Crystal record: PbSnMgS3 (I4mm)

PbSnMgS3 was built from PbSnHgS3 (I4mm; itself made from PbS by substitution) by replacing Hg by Mg.

Structure relaxed by PBEsol in the program VASP. Relaxed separately: the machine-learned potential PET-OMAD-S.

Computing times, on virtual CPUs of a shared server
Method | k-points | One run
PBEsol (VASP) | 9×9×9 | 4.7 min on 1 CPU
PET-OMAD-S | n/a | under 1 s on 1 CPU
One run is the wall time to compute the 6-atom cell from scratch, at fixed geometry with those k-points, plus any analysis of its bands, orbitals and charges, which differs between methods.

A machine-learned potential finds that this structure, once disturbed, distorts and gains at least 10 meV per atom. Spin-orbit coupling is left out of the properties listed below, though the crystal holds Pb. The formation energy's elemental references include the S8 molecule.

data_PbSnMgS3
_symmetry_space_group_name_H-M 'I4mm'
_symmetry_Int_Tables_number 107
_cell_length_a 4.023
_cell_length_b 4.023
_cell_length_c 16.979
_cell_angle_alpha 90
_cell_angle_beta 90
_cell_angle_gamma 90
loop_
_atom_site_label
_atom_site_fract_x
_atom_site_fract_y
_atom_site_fract_z
S1 0 0 0.1454
S2 0 0 0.8502
S3 0 0 0.4972
Sn1 0 0 0.3431
Mg1 0 0 0.9989
Pb1 0 0 0.6652

Mg has 6 S at 2.49 to 2.85 Å; Sn has 5 S at 2.62 to 2.85 Å; Pb has 6 S at 2.85 to 3.14 Å.

Property | Method and value
Band gap (eV) | PBEsol gives 0.48
Formation energy (eV/atom) | PBEsol gives −0.771, PET-OMAD-S gives −0.782
Volume per atom (Å³) | PBEsol gives 22.90, PET-OMAD-S gives 22.81
Harmonic-mean hole mass (m_e) | PBEsol gives 0.18

In PBEsol the gap is direct; the valence edge is mainly S p and Sn s; the conduction edge is mainly Sn p, Pb p and S s.

At 0 K, PET-OMAD-S finds it unstable, with imaginary vibration at the zone centre (down to 43i cm⁻¹).